Crystal record: Zr2InAl (Cmmm)

This crystal was derived from Zr2ZnAl (Cmmm) by replacing Zn by In.

Method
The geometry is from PBEsol (our DFT code, 420 eV cutoff) under symmetry constraints. Values from the machine-learned potential PET-OMAD-S follow a separate relaxation.

Computing times, on virtual CPUs of a shared AMD EPYC server
Method | k-points | One run
PBEsol (our DFT code) | 8×8×12 | 38 s on 1 CPU
r2SCAN (our DFT code) | 8×8×12 | 60 s on 1 CPU
MS-PBEl (VASP) | 8×8×12 | not given
HSE06 (our DFT code) | 7×7×10 | 43 s on 4 CPUs
N12-SX (VASP) | 6×6×10 | not given
PET-OMAD-S | n/a | under 1 s on 1 CPU
One run is the wall time to compute the 4-atom cell from scratch, at fixed geometry with those k-points, plus any analysis of its bands, orbitals and charges, which differs between methods. N12-SX (VASP) takes its exact exchange from every second k-point along each axis.

The plasma energy is the unscreened one, from the bands' slopes on the Fermi surface, which was sampled on a fine grid of its own, and not on the k-mesh. It is not the plasmon's energy, which is shifted by transitions between bands. Among metals that have been measured, Drude fits to optical data mostly come within 10% of such values for simple and noble metals. They are up to about 40% lower for transition metals and their compounds, and lower still for strongly correlated ones. The mean over directions is a root mean square. The resistivity is only the part that phonons cause in a perfect, ordered crystal, by the Boltzmann equation with harmonic phonons and no thermal expansion. In tests, half of 74 compounds measured 1.1 to 2 times r2SCAN's value, or 1.2 to 2.1 times PBEsol's, in part from their defects. A quarter measured more, carbides often several times as much, and a few about a third less than was computed. The mean over directions is the inverse of the mean conductivity, and is near a polycrystal's value.

Structure
The crystal is orthorhombic, Cmmm (No. 65), with a = 6.104 Å, b = 8.570 Å, c = 3.071 Å. Its sites are Al 2d (0, 0, 1/2); In 2c (0, 1/2, 1/2); Zr 4e (1/4, 1/4, 0).

Properties
Property | PBEsol | PET-OMAD-S
Formation energy (eV/atom) | −0.404 | −0.407
Volume per atom (Å³) | 20.08 | 19.99
Resistivity from phonons at 300 K (mean over directions), in μΩ cm | 23.4 | n/a
Drude plasma energy (mean over directions), in eV | 4.82 | n/a

It has no band gap in PBEsol, and the states at the Fermi level are mainly Zr d. It has none in HSE06 or N12-SX either.

Stability
At 0 K, PBEsol finds no imaginary vibration in a supercell of 64 atoms.